Monoclinic Al8Te2Se3S3 from first principles

Al8Te2Se3S3 was built from In8Te2Se3S3 (Cm; itself made from InSe by substitution) by replacing In by Al.

Method
Structure relaxed by r2SCAN+D3(BJ) in the program VASP. Also run on that structure: the hybrid HSE06@PBE (GPAW).

Computing times, on virtual CPUs of a shared Intel Xeon server
Method | k-points | One run
r2SCAN+D3(BJ) (VASP) | 6×6×2 | not given
r2SCAN+D3(BJ) (GPAW) | 6×6×2 | 27 min on 8 CPUs
mBJ (VASP) | 6×6×2 | not given
HSE06@PBE (GPAW) | 4×4×1 | 2.9 min on 4 CPUs
One run is the wall time to compute the 16-atom cell from scratch, at fixed geometry with those k-points, plus any analysis of its bands, orbitals and charges, which differs between methods.

Spin-orbit coupling is left out of the properties listed below, though the crystal holds Te. The formation energy's elemental references include the S8 molecule.

Structure
The crystal is monoclinic (Cm). Its primitive cell in POSCAR format:
Al8Te2Se3S3
1.0
0 -3.7642 0
-8.331 1.8821 -0.142
1.5694 0 -12.8796
S Se Al Te
3 3 8 2
Direct
0.9426 0.8852 0.1669
0.4494 0.8988 0.4119
0.9466 0.8933 0.6574
0.2281 0.4561 0.1939
0.4318 0.8637 0.9111
0.7227 0.4454 0.9559
0.1537 0.3074 0.0251
0.9988 0.9976 0.0082
0.6592 0.3183 0.2647
0.5037 0.0074 0.2521
0.1609 0.3218 0.5233
0.0063 0.0125 0.5014
0.6556 0.3112 0.7818
0.5011 0.0023 0.7501
0.7446 0.4891 0.4456
0.2411 0.4823 0.7082

Stability
At 0 K, the machine-learned potential PET-OMat-S+D3(BJ) finds no imaginary vibration in a supercell of 32 atoms.

Properties
Band gap (eV): r2SCAN+D3(BJ) gives 1.45, HSE06@PBE gives 1.82
Formation energy (eV/atom): r2SCAN+D3(BJ) gives −0.763
Volume per atom (Å³): r2SCAN+D3(BJ) gives 25.30
Harmonic-mean electron mass (m_e): r2SCAN+D3(BJ) gives 0.482

In r2SCAN+D3(BJ) the gap is indirect; the valence edge is mainly Se p, S p and Te p.